Relaxed structures: Cu2Co2PtNi

Biaxial strain was applied to Cu2Co2PtNi in the (001) plane. Positive strain is tensile. Indices refer to the conventional cell of the ordered crystal (P4/mmm). The atoms and the rest of the lattice relaxed, so that the only stress is the imposed one.

Cu2Co2PtNi (P4/mmm), spin-polarized, relaxed in AM05 (VASP):
{"group": "P4/mmm", "cell": {"a": 2.594, "c": 10.305}, "sites": [["Co", "2h", 0.5, 0.5, 0.1793], ["Cu", "2g", 0, 0, 0.3421], ["Ni", "1d", 0.5, 0.5, 0.5], ["Pt", "1a", 0, 0, 0]]}

Cu2Co2PtNi (P4/mmm), spin-polarized, relaxed in OFR2 (VASP):
{"group": "P4/mmm", "cell": {"a": 2.59, "c": 10.441}, "sites": [["Co", "2h", 0.5, 0.5, 0.1803], ["Cu", "2g", 0, 0, 0.3429], ["Ni", "1d", 0.5, 0.5, 0.5], ["Pt", "1a", 0, 0, 0]]}

Cu2Co2PtNi (P4/mmm), spin-polarized, relaxed in HSE06 (our DFT code) (doubtful):
{"group": "P4/mmm", "cell": {"a": 2.662, "c": 10.956}, "sites": [["Co", "2h", 0.5, 0.5, 0.1744], ["Cu", "2g", 0, 0, 0.3427], ["Ni", "1d", 0.5, 0.5, 0.5], ["Pt", "1a", 0, 0, 0]]}

Cu2Co2PtNi (P4/mmm), spin-polarized, relaxed in WC (SIESTA):
{"group": "P4/mmm", "cell": {"a": 2.619, "c": 10.158}, "sites": [["Co", "2h", 0.5, 0.5, 0.1821], ["Cu", "2g", 0, 0, 0.344], ["Ni", "1d", 0.5, 0.5, 0.5], ["Pt", "1a", 0, 0, 0]]}

Cu2Co2PtNi (P4/mmm), -1% biaxial strain in the (001) plane, spin-polarized, relaxed in r2SCAN (our DFT code):
{"group": "P4/mmm", "cell": {"a": 2.574, "c": 10.724}, "sites": [["Co", "2h", 0.5, 0.5, 0.1795], ["Cu", "2g", 0, 0, 0.3441], ["Ni", "1d", 0.5, 0.5, 0.5], ["Pt", "1a", 0, 0, 0]]}

Cu2Co2PtNi (P4/mmm), -1% biaxial strain in the (001) plane, spin-polarized, relaxed in PBEsol (our DFT code):
{"group": "P4/mmm", "cell": {"a": 2.57, "c": 10.488}, "sites": [["Co", "2h", 0.5, 0.5, 0.1793], ["Cu", "2g", 0, 0, 0.3421], ["Ni", "1d", 0.5, 0.5, 0.5], ["Pt", "1a", 0, 0, 0]]}

Cu2Co2PtNi (P4/mmm), -0.5% biaxial strain in the (001) plane, spin-polarized, relaxed in r2SCAN (our DFT code):
{"group": "P4/mmm", "cell": {"a": 2.587, "c": 10.651}, "sites": [["Co", "2h", 0.5, 0.5, 0.1798], ["Cu", "2g", 0, 0, 0.3443], ["Ni", "1d", 0.5, 0.5, 0.5], ["Pt", "1a", 0, 0, 0]]}

Cu2Co2PtNi (P4/mmm), -0.5% biaxial strain in the (001) plane, spin-polarized, relaxed in PBEsol (our DFT code):
{"group": "P4/mmm", "cell": {"a": 2.583, "c": 10.413}, "sites": [["Co", "2h", 0.5, 0.5, 0.1796], ["Cu", "2g", 0, 0, 0.3423], ["Ni", "1d", 0.5, 0.5, 0.5], ["Pt", "1a", 0, 0, 0]]}

Cu2Co2PtNi (P4/mmm), +0.5% biaxial strain in the (001) plane, spin-polarized, relaxed in r2SCAN (our DFT code):
{"group": "P4/mmm", "cell": {"a": 2.613, "c": 10.505}, "sites": [["Co", "2h", 0.5, 0.5, 0.1805], ["Cu", "2g", 0, 0, 0.3448], ["Ni", "1d", 0.5, 0.5, 0.5], ["Pt", "1a", 0, 0, 0]]}

Cu2Co2PtNi (P4/mmm), +0.5% biaxial strain in the (001) plane, spin-polarized, relaxed in PBEsol (our DFT code):
{"group": "P4/mmm", "cell": {"a": 2.609, "c": 10.259}, "sites": [["Co", "2h", 0.5, 0.5, 0.1804], ["Cu", "2g", 0, 0, 0.3427], ["Ni", "1d", 0.5, 0.5, 0.5], ["Pt", "1a", 0, 0, 0]]}

Cu2Co2PtNi (P4/mmm), +1% biaxial strain in the (001) plane, spin-polarized, relaxed in r2SCAN (our DFT code):
{"group": "P4/mmm", "cell": {"a": 2.626, "c": 10.428}, "sites": [["Co", "2h", 0.5, 0.5, 0.181], ["Cu", "2g", 0, 0, 0.3451], ["Ni", "1d", 0.5, 0.5, 0.5], ["Pt", "1a", 0, 0, 0]]}

Cu2Co2PtNi (P4/mmm), +1% biaxial strain in the (001) plane, spin-polarized, relaxed in PBEsol (our DFT code):
{"group": "P4/mmm", "cell": {"a": 2.622, "c": 10.18}, "sites": [["Co", "2h", 0.5, 0.5, 0.1809], ["Cu", "2g", 0, 0, 0.343], ["Ni", "1d", 0.5, 0.5, 0.5], ["Pt", "1a", 0, 0, 0]]}

Cu2Co2PtNi (P4/mmm), +1% biaxial strain in the (001) plane, spin-polarized, relaxed in AM05 (VASP):
{"group": "P4/mmm", "cell": {"a": 2.62, "c": 10.146}, "sites": [["Co", "2h", 0.5, 0.5, 0.1802], ["Cu", "2g", 0, 0, 0.3426], ["Ni", "1d", 0.5, 0.5, 0.5], ["Pt", "1a", 0, 0, 0]]}

Cu2Co2PtNi (P4/mmm), +1% biaxial strain in the (001) plane, spin-polarized, relaxed in OFR2 (VASP):
{"group": "P4/mmm", "cell": {"a": 2.616, "c": 10.288}, "sites": [["Co", "2h", 0.5, 0.5, 0.1811], ["Cu", "2g", 0, 0, 0.3435], ["Ni", "1d", 0.5, 0.5, 0.5], ["Pt", "1a", 0, 0, 0]]}

Cu2Co2PtNi (P4/mmm), +1% biaxial strain in the (001) plane, spin-polarized, relaxed in HSE06 (our DFT code) (doubtful):
{"group": "P4/mmm", "cell": {"a": 2.69, "c": 10.78}, "sites": [["Co", "2h", 0.5, 0.5, 0.1748], ["Cu", "2g", 0, 0, 0.3431], ["Ni", "1d", 0.5, 0.5, 0.5], ["Pt", "1a", 0, 0, 0]]}

Cu2Co2PtNi (P4/mmm), +1% biaxial strain in the (001) plane, spin-polarized, relaxed in WC (SIESTA):
{"group": "P4/mmm", "cell": {"a": 2.645, "c": 9.998}, "sites": [["Co", "2h", 0.5, 0.5, 0.183], ["Cu", "2g", 0, 0, 0.3446], ["Ni", "1d", 0.5, 0.5, 0.5], ["Pt", "1a", 0, 0, 0]]}

Cu2Co2PtNi (P4/mmm), +1% biaxial strain in the (001) plane, other dimensions held, spin-polarized, relaxed in r2SCAN (our DFT code):
{"group": "P4/mmm", "cell": {"a": 2.626, "c": 10.579}, "sites": [["Co", "2h", 0.5, 0.5, 0.18], ["Cu", "2g", 0, 0, 0.3448], ["Ni", "1d", 0.5, 0.5, 0.5], ["Pt", "1a", 0, 0, 0]]}

Cu2Co2PtNi (P4/mmm), +1% biaxial strain in the (001) plane, other dimensions held, spin-polarized, relaxed in PBEsol (our DFT code):
{"group": "P4/mmm", "cell": {"a": 2.622, "c": 10.336}, "sites": [["Co", "2h", 0.5, 0.5, 0.1799], ["Cu", "2g", 0, 0, 0.3426], ["Ni", "1d", 0.5, 0.5, 0.5], ["Pt", "1a", 0, 0, 0]]}
